LaSc5SiSe3S2 (Cm)

This crystal was modelled from Y6SiSe3S2 (C2/m) by replacing 83.3% of the Y by Sc in an ordered pattern, then replacing Y by La.

How was it computed?
The geometry is from r2SCAN (VASP, 500 eV cutoff) under symmetry constraints. Values from PBEsol (VASP) and the machine-learned potential PET-OMat-S follow a separate relaxation.

Computing times, on virtual CPUs of a shared Intel Xeon server
Method | k-points | One run
r2SCAN (VASP) | 6×6×6 | 7.4 min on 16 CPUs
PBEsol (VASP) | 6×6×6 | 3 min on 8 CPUs
TM (VASP) | 6×6×6 | 59 min on 6 CPUs
PET-OMat-S | n/a | under 1 s on 1 CPU
One run is the wall time to compute the 12-atom cell from scratch, at fixed geometry with those k-points, plus any analysis of its bands, orbitals and charges, which differs between methods.

The formation energy's elemental references include the S8 molecule. The density of states is a broadened average over interpolated bands, and can be 20% or more from the value at the Fermi level itself.

Where are the atoms?
The crystal is monoclinic (Cm). Its primitive cell in extended XYZ format, in Å:
12
Lattice="3.3662 -5.8341 -0.0134 3.3662 5.8341 -0.0134 -2.2638 0 6.4442" pbc="T T T"
Si -2.186 0 6.405
S 1.059 -2.043 6.352
S 1.059 2.043 6.352
Se 2.082 0 3.287
Se 2.309 -3.754 3.27
Se 2.309 3.754 3.27
Sc -0.038 0 4.967
Sc 1.113 1.915 1.421
Sc 3.382 -1.862 4.947
Sc 3.382 1.862 4.947
Sc 1.113 -1.915 1.421
La 4.466 0 1.546

What does the calculation predict?
Formation energy (eV/atom): r2SCAN gives −1.813, PBEsol gives −1.666, PET-OMat-S gives −1.594
Volume per atom (Å³): r2SCAN gives 21.06, PBEsol gives 20.25, PET-OMat-S gives 21.14
Bulk modulus (GPa): PET-OMat-S gives 78
Density of states within 0.4 eV of E_F (states/eV per atom): r2SCAN gives 0.46, PBEsol gives 0.46

It has no band gap in r2SCAN, and the states at the Fermi level are mainly Sc d.

What is known of its stability?
At 0 K, PET-OMat-S finds no imaginary vibration at the zone centre.